Relaxed structures: Ge3Si3N8

A uniaxial stress strained Ge3Si3N8 along [1-100]. Positive strain is tensile. The atoms and the rest of the lattice relaxed, so that the only stress is the imposed one.

Ge3Si3N8 (P-6), -1.5% uniaxial strain along [1-100], relaxed in PBEsol (GPAW):
{"group": "Pm", "cell": {"a": 7.789, "b": 3.012, "c": 7.79, "beta": 118.9}, "sites": [["Ge", "1a", 0.4018, 0, 0.1684], ["Ge", "1a", 0.7672, 0, 0.5989], ["Ge", "1a", 0.8341, 0, 0.2271], ["N", "1a", 0.0373, 0, 0.695], ["N", "1a", 0.3124, 0, 0.3506], ["N", "1a", 0.6511, 0, 0.9607], ["N", "1a", 0.6682, 0, 0.332], ["N", "1b", 0.3122, 0.5, 0.0163], ["N", "1b", 0.3319, 0.5, 0.6676], ["N", "1b", 0.6999, 0.5, 0.6854], ["N", "1b", 0.9872, 0.5, 0.2938], ["Si", "1b", 0.171, 0.5, 0.7623], ["Si", "1b", 0.2425, 0.5, 0.4154], ["Si", "1b", 0.5832, 0.5, 0.8264]]}

Ge3Si3N8 (P-6), +1.5% uniaxial strain along [1-100], relaxed in PBEsol (GPAW):
{"group": "Pm", "cell": {"a": 7.81, "b": 3.001, "c": 7.939, "beta": 119.46}, "sites": [["Ge", "1a", 0.1684, 0, 0.772], ["Ge", "1a", 0.2337, 0, 0.4045], ["Ge", "1a", 0.603, 0, 0.8314], ["N", "1a", 0.3346, 0, 0.6692], ["N", "1a", 0.3432, 0, 0.0391], ["N", "1a", 0.689, 0, 0.6492], ["N", "1a", 0.962, 0, 0.3068], ["N", "1b", 0.0136, 0.5, 0.7012], ["N", "1b", 0.3008, 0.5, 0.3175], ["N", "1b", 0.6657, 0.5, 0.3312], ["N", "1b", 0.6897, 0.5, 0.9848], ["Si", "1b", 0.4122, 0.5, 0.174], ["Si", "1b", 0.7572, 0.5, 0.5815], ["Si", "1b", 0.8268, 0.5, 0.2377]]}

Ge3Si3N8 (P-6), +3% uniaxial strain along [1-100], relaxed in PBEsol (GPAW):
{"group": "Pm", "cell": {"a": 7.756, "b": 2.996, "c": 8.014, "beta": 118.91}, "sites": [["Ge", "1a", 0.1683, 0, 0.7746], ["Ge", "1a", 0.2366, 0, 0.4095], ["Ge", "1a", 0.605, 0, 0.8312], ["N", "1a", 0.3357, 0, 0.6715], ["N", "1a", 0.3399, 0, 0.0396], ["N", "1a", 0.6863, 0, 0.6454], ["N", "1a", 0.9627, 0, 0.3052], ["N", "1b", 0.0124, 0.5, 0.7003], ["N", "1b", 0.3037, 0.5, 0.3221], ["N", "1b", 0.6649, 0.5, 0.3292], ["N", "1b", 0.6917, 0.5, 0.9843], ["Si", "1b", 0.4107, 0.5, 0.1745], ["Si", "1b", 0.755, 0.5, 0.5773], ["Si", "1b", 0.827, 0.5, 0.2351]]}

Ge3Si3N8 (P-6), +3% uniaxial strain along [1-100], other dimensions held, relaxed in PBEsol (GPAW):
{"group": "Pm", "cell": {"a": 7.864, "b": 3.006, "c": 8.042, "beta": 119.27}, "sites": [["Ge", "1a", 0.1703, 0, 0.7741], ["Ge", "1a", 0.233, 0, 0.4062], ["Ge", "1a", 0.6031, 0, 0.8297], ["N", "1a", 0.335, 0, 0.6697], ["N", "1a", 0.3414, 0, 0.0406], ["N", "1a", 0.6907, 0, 0.6492], ["N", "1a", 0.9607, 0, 0.3038], ["N", "1b", 0.0147, 0.5, 0.7001], ["N", "1b", 0.3025, 0.5, 0.321], ["N", "1b", 0.6655, 0.5, 0.3307], ["N", "1b", 0.6879, 0.5, 0.9834], ["Si", "1b", 0.4117, 0.5, 0.1761], ["Si", "1b", 0.7586, 0.5, 0.5804], ["Si", "1b", 0.8247, 0.5, 0.235]]}
